Relaxed structures: HgZn5S4Te2

In HgZn5S4Te2, one S atom in 8 (site 1 of 2) was replaced by P, Cl or Sb. All runs used one cell of 24 atoms, in which the atoms and the lattice relaxed.

HgZn5S4Te2 (R3), relaxed in r2SCAN:
{"group": "R3", "cell": {"a": 6.989, "c": 19.925}, "sites": [["Hg", "3a", 0, 0, 0.834], ["S", "3a", 0, 0, 0.9645], ["S", "9b", 0.0024, 0.6487, 0.7897], ["Te", "3a", 0, 0, 0.2906], ["Te", "3a", 0, 0, 0.6241], ["Zn", "3a", 0, 0, 0.1595], ["Zn", "3a", 0, 0, 0.4909], ["Zn", "9b", 0.0007, 0.6905, 0.0058]]}

P substituting for S (site 1 of 2) in HgZn5S4Te2 (R3), 1 in 8, relaxed in r2SCAN:
24
Lattice="-3.4947 6.0476 0.0068 6.9569 -0.0188 -0.0175 -3.4509 2.0263 -13.381" pbc="T T T"
Zn 1.358 2.029 -13.25
Zn 1.071 6.223 -13.276
Zn -2.41 3.895 -13.228
S 1.253 1.916 -10.919
S -2.446 4.038 -10.896
S 1.219 6.179 -10.937
Zn 3.496 2.009 -10.194
Zn -3.479 6.067 -10.207
Hg 0.024 4.043 -10.037
Te 3.484 2.014 -7.579
Te -3.48 6.066 -7.55
S 0.017 4.039 -7.443
Zn 1.094 2.188 -6.525
Zn -2.124 4.05 -6.521
Zn 1.06 5.912 -6.528
S 1.211 2.137 -4.215
P -2.209 3.858 -4.236
S 1.004 6.026 -4.215
Zn 3.485 2.011 -3.548
Zn -0.003 4.015 -3.503
Hg -3.396 5.847 -3.502
Te 3.454 2.003 -0.853
Te -0.013 4.03 -0.857
S -3.513 6.07 -0.723

P substituting for S (site 1 of 2) in HgZn5S4Te2 (R3), 1 in 8, relaxed in PBEsol:
24
Lattice="-3.4659 5.9969 0.0063 6.9018 -0.0173 -0.0175 -3.4228 2.0102 -13.2776" pbc="T T T"
Zn 1.062 6.171 -13.179
Zn 1.35 2.015 -13.147
Zn -2.386 3.859 -13.123
S 1.207 6.122 -10.856
S 1.242 1.907 -10.833
S -2.417 4.001 -10.808
Zn 3.47 1.991 -10.11
Zn -3.45 6.016 -10.135
Hg 0.027 4.011 -9.964
Te 3.457 2 -7.513
Te -3.452 6.014 -7.499
S 0.017 4.006 -7.397
Zn 1.08 2.169 -6.473
Zn -2.104 4.021 -6.471
Zn 1.055 5.859 -6.475
S 1.196 2.109 -4.177
P -2.195 3.838 -4.197
S 1.01 5.974 -4.175
Zn 3.457 1.993 -3.526
Zn -0.001 3.983 -3.473
Hg -3.375 5.821 -3.453
Te 3.426 1.985 -0.858
Te -0.01 3.995 -0.849
S -3.484 6.019 -0.739

Cl substituting for S (site 1 of 2) in HgZn5S4Te2 (R3), 1 in 8, spin-polarized, relaxed in r2SCAN:
24
Lattice="-3.5452 6.1383 0.0207 7.057 -0.0193 -0.0212 -3.4938 2.0304 -13.3566" pbc="T T T"
Zn 1.339 2.017 -13.21
Zn -2.436 3.965 -13.193
Zn 1.103 6.28 -13.224
S 1.25 1.908 -10.867
S 1.263 6.239 -10.878
S -2.477 4.102 -10.849
Zn 3.549 2.024 -10.249
Hg 0.026 4.08 -10.076
Zn -3.522 6.128 -10.106
Te 3.543 1.998 -7.624
S 0.046 4.073 -7.453
Te -3.522 6.133 -7.424
Zn -2.139 4.03 -6.759
Zn 1.156 2.221 -6.599
Zn 1.047 5.979 -6.583
Cl -2.058 3.616 -4.352
S 1.329 2.33 -4.298
S 0.854 6.121 -4.283
Zn 3.392 1.855 -3.444
Zn 0.203 4.117 -3.42
Hg -3.59 6.249 -3.256
Te 3.503 2.049 -0.821
Te -0.039 4.098 -0.838
S -3.575 6.166 -0.506

Cl substituting for S (site 1 of 2) in HgZn5S4Te2 (R3), 1 in 8, spin-polarized, relaxed in PBEsol:
24
Lattice="-3.5166 6.0891 0.0179 7.0015 -0.0183 -0.0186 -3.4706 2.017 -13.2505" pbc="T T T"
Zn 1.332 2.004 -13.105
Zn -2.417 3.927 -13.091
Zn 1.089 6.231 -13.116
S 1.238 1.901 -10.779
S -2.454 4.067 -10.764
S 1.245 6.187 -10.789
Zn 3.519 2.01 -10.165
Hg 0.021 4.048 -9.997
Zn -3.496 6.08 -10.04
Te 3.511 1.984 -7.553
S 0.044 4.044 -7.398
Te -3.498 6.088 -7.381
Zn -2.125 4.005 -6.696
Zn 1.136 2.203 -6.545
Zn 1.043 5.931 -6.53
S 1.286 2.275 -4.25
Cl -2.069 3.632 -4.3
S 0.894 6.079 -4.237
Zn 3.367 1.85 -3.421
Zn 0.193 4.087 -3.393
Hg -3.562 6.201 -3.232
Te 3.478 2.03 -0.815
Te -0.036 4.063 -0.825
S -3.542 6.111 -0.542

Sb substituting for S (site 1 of 2) in HgZn5S4Te2 (R3), 1 in 8, relaxed in r2SCAN:
24
Lattice="-3.5422 6.127 0.0096 7.0634 -0.0121 -0.0775 -3.3884 2.1099 -13.3673" pbc="T T T"
Zn 1.151 6.368 -13.359
Zn 1.442 2.106 -13.259
Zn -2.389 4.009 -13.201
S 1.332 6.335 -11.005
S 1.363 1.982 -10.926
S -2.406 4.152 -10.864
Zn 3.641 2.094 -10.25
Zn -3.453 6.211 -10.215
Hg 0.144 4.169 -10.14
Te 3.623 2.092 -7.616
Te -3.468 6.231 -7.563
S 0.157 4.151 -7.532
Zn -2.02 4.202 -6.789
Zn 1.205 2.272 -6.603
Zn 1.163 6.042 -6.606
S 1.296 2.155 -4.266
S 1.048 6.097 -4.265
Sb -2.19 3.872 -4.231
Zn 3.474 1.857 -3.45
Zn 0.322 4.064 -3.458
Hg -3.486 6.031 -3.359
Te -0.057 4.079 -0.855
Te 3.437 2.01 -0.805
S -3.629 6.165 -0.653

Sb substituting for S (site 1 of 2) in HgZn5S4Te2 (R3), 1 in 8, relaxed in PBEsol:
24
Lattice="-3.5164 6.0809 0.0114 7.0052 -0.0159 -0.0768 -3.3619 2.0911 -13.2618" pbc="T T T"
Zn 1.138 6.317 -13.259
Zn 1.435 2.089 -13.153
Zn -2.368 3.976 -13.09
S 1.313 6.275 -10.919
S 1.35 1.97 -10.836
S -2.379 4.115 -10.77
Zn 3.612 2.068 -10.161
Hg 0.14 4.13 -10.065
Zn -3.429 6.161 -10.141
Te 3.592 2.073 -7.545
S 0.156 4.116 -7.483
Te -3.446 6.181 -7.508
Zn -2.002 4.174 -6.732
Zn 1.151 5.988 -6.55
Zn 1.187 2.252 -6.549
S 1.275 2.116 -4.227
Sb -2.178 3.848 -4.19
S 1.047 6.044 -4.225
Zn 3.441 1.831 -3.428
Zn 0.314 4.022 -3.425
Hg -3.472 6.007 -3.326
Te 3.41 1.994 -0.805
Te -0.055 4.048 -0.842
S -3.599 6.123 -0.667
